Relaxed structures: ZrNiGe

In ZrNiGe, one Ge atom in 8 was replaced by As or Bi. All runs used one cell of 24 atoms, in which the atoms and the lattice relaxed.

ZrNiGe (P4/nmm), relaxed in r2SCAN+SOC:
{"group": "P4/nmm", "origin": 2, "cell": {"a": 3.841, "c": 6.42}, "sites": [["Ge", "2c", 0.25, 0.25, 0.7634], ["Ni", "2a", 0.25, 0.75, 0], ["Zr", "2c", 0.25, 0.25, 0.3228]]}

ZrNiGe (P4/nmm), relaxed in HSE06:
{"group": "P4/nmm", "origin": 2, "cell": {"a": 3.848, "c": 6.375}, "sites": [["Ge", "2c", 0.25, 0.25, 0.7622], ["Ni", "2a", 0.25, 0.75, 0], ["Zr", "2c", 0.25, 0.25, 0.3196]]}

ZrNiGe (P4/nmm), relaxed in HISS:
{"group": "P4/nmm", "origin": 2, "cell": {"a": 3.848, "c": 6.329}, "sites": [["Ge", "2c", 0.25, 0.25, 0.7635], ["Ni", "2a", 0.25, 0.75, 0], ["Zr", "2c", 0.25, 0.25, 0.3173]]}

As substituting for Ge in ZrNiGe (P4/nmm), 1 in 8, relaxed in r2SCAN:
{"group": "I4mm", "cell": {"a": 7.683, "c": 12.813}, "sites": [["As", "2a", 0, 0, 0.3805], ["Ge", "2a", 0, 0, 0.8831], ["Ge", "4b", 0, 0.5, 0.3824], ["Ge", "8c", 0.2498, 0.2498, 0.6181], ["Ni", "8d", 0, 0.2496, 0.5], ["Ni", "8d", 0, 0.2504, 0.9999], ["Zr", "2a", 0, 0, 0.1609], ["Zr", "2a", 0, 0, 0.6633], ["Zr", "4b", 0, 0.5, 0.1611], ["Zr", "8c", 0.2499, 0.2499, 0.3383]]}

As substituting for Ge in ZrNiGe (P4/nmm), 1 in 8, relaxed in PBEsol:
{"group": "I4mm", "cell": {"a": 7.618, "c": 12.759}, "sites": [["As", "2a", 0, 0, 0.3806], ["Ge", "2a", 0, 0, 0.8826], ["Ge", "4b", 0, 0.5, 0.3821], ["Ge", "8c", 0.2498, 0.2498, 0.6184], ["Ni", "8d", 0, 0.2494, 0.4999], ["Ni", "8d", 0, 0.2503, 0], ["Zr", "2a", 0, 0, 0.1623], ["Zr", "2a", 0, 0, 0.6642], ["Zr", "4b", 0, 0.5, 0.1622], ["Zr", "8c", 0.2496, 0.2496, 0.3372]]}

As substituting for Ge in ZrNiGe (P4/nmm), 1 in 8, relaxed in r2SCAN+SOC:
{"group": "I4mm", "cell": {"a": 7.681, "c": 12.817}, "sites": [["As", "2a", 0, 0, 0.3805], ["Ge", "2a", 0, 0, 0.8831], ["Ge", "4b", 0, 0.5, 0.3824], ["Ge", "8c", 0.2498, 0.2498, 0.6181], ["Ni", "8d", 0, 0.2496, 0.5], ["Ni", "8d", 0, 0.2504, 0.9999], ["Zr", "2a", 0, 0, 0.161], ["Zr", "2a", 0, 0, 0.6634], ["Zr", "4b", 0, 0.5, 0.1612], ["Zr", "8c", 0.2498, 0.2498, 0.3382]]}

As substituting for Ge in ZrNiGe (P4/nmm), 1 in 8, relaxed in HSE06:
{"group": "I4mm", "cell": {"a": 7.7, "c": 12.712}, "sites": [["As", "2a", 0, 0, 0.3804], ["Ge", "2a", 0, 0, 0.8828], ["Ge", "4b", 0, 0.5, 0.3822], ["Ge", "8c", 0.2498, 0.2498, 0.6185], ["Ni", "8d", 0, 0.249, 0.4997], ["Ni", "8d", 0, 0.2504, 0.9999], ["Zr", "2a", 0, 0, 0.1593], ["Zr", "2a", 0, 0, 0.6617], ["Zr", "4b", 0, 0.5, 0.1594], ["Zr", "8c", 0.2497, 0.2497, 0.34]]}

Bi substituting for Ge in ZrNiGe (P4/nmm), 1 in 8, relaxed in r2SCAN:
{"group": "I4mm", "cell": {"a": 7.794, "c": 12.858}, "sites": [["Bi", "2a", 0, 0, 0.3795], ["Ge", "2a", 0, 0, 0.8853], ["Ge", "4b", 0, 0.5, 0.3801], ["Ge", "8c", 0.2492, 0.2492, 0.618], ["Ni", "8d", 0, 0.2517, 0.0002], ["Ni", "8d", 0, 0.2656, 0.5039], ["Zr", "2a", 0, 0, 0.1495], ["Zr", "2a", 0, 0, 0.6619], ["Zr", "4b", 0, 0.5, 0.1607], ["Zr", "8c", 0.2406, 0.2406, 0.8384]]}

Bi substituting for Ge in ZrNiGe (P4/nmm), 1 in 8, relaxed in PBEsol:
{"group": "I4mm", "cell": {"a": 7.728, "c": 12.805}, "sites": [["Bi", "2a", 0, 0, 0.3787], ["Ge", "2a", 0, 0, 0.8852], ["Ge", "4b", 0, 0.5, 0.38], ["Ge", "8c", 0.2492, 0.2492, 0.6183], ["Ni", "8d", 0, 0.2517, 0.0003], ["Ni", "8d", 0, 0.2646, 0.5038], ["Zr", "2a", 0, 0, 0.1506], ["Zr", "2a", 0, 0, 0.663], ["Zr", "4b", 0, 0.5, 0.1619], ["Zr", "8c", 0.2407, 0.2407, 0.8373]]}

Bi substituting for Ge in ZrNiGe (P4/nmm), 1 in 8, relaxed in r2SCAN+SOC:
{"group": "I4mm", "cell": {"a": 7.791, "c": 12.862}, "sites": [["Bi", "2a", 0, 0, 0.3789], ["Ge", "2a", 0, 0, 0.8855], ["Ge", "4b", 0, 0.5, 0.3801], ["Ge", "8c", 0.2492, 0.2492, 0.618], ["Ni", "8d", 0, 0.2518, 0.0002], ["Ni", "8d", 0, 0.2654, 0.5039], ["Zr", "2a", 0, 0, 0.1495], ["Zr", "2a", 0, 0, 0.6622], ["Zr", "4b", 0, 0.5, 0.1608], ["Zr", "8c", 0.2406, 0.2406, 0.8383]]}

Bi substituting for Ge in ZrNiGe (P4/nmm), 1 in 8, relaxed in HSE06:
{"group": "I4mm", "cell": {"a": 7.812, "c": 12.751}, "sites": [["Bi", "2a", 0, 0, 0.3793], ["Ge", "2a", 0, 0, 0.8845], ["Ge", "4b", 0, 0.5, 0.3802], ["Ge", "8c", 0.2491, 0.2491, 0.6183], ["Ni", "8d", 0, 0.2515, 0.0002], ["Ni", "8d", 0, 0.2642, 0.5035], ["Zr", "2a", 0, 0, 0.1479], ["Zr", "2a", 0, 0, 0.6602], ["Zr", "4b", 0, 0.5, 0.159], ["Zr", "8c", 0.241, 0.241, 0.8404]]}

Bi substituting for Ge in ZrNiGe (P4/nmm), 1 in 8, relaxed in HISS:
{"group": "I4mm", "cell": {"a": 7.806, "c": 12.671}, "sites": [["Bi", "2a", 0, 0, 0.3798], ["Ge", "2a", 0, 0, 0.8849], ["Ge", "4b", 0, 0.5, 0.3807], ["Ge", "8c", 0.2491, 0.2491, 0.6179], ["Ni", "8d", 0, 0.2514, 0.0002], ["Ni", "8d", 0, 0.2638, 0.5034], ["Zr", "2a", 0, 0, 0.1473], ["Zr", "2a", 0, 0, 0.6591], ["Zr", "4b", 0, 0.5, 0.1582], ["Zr", "8c", 0.2412, 0.2412, 0.8414]]}
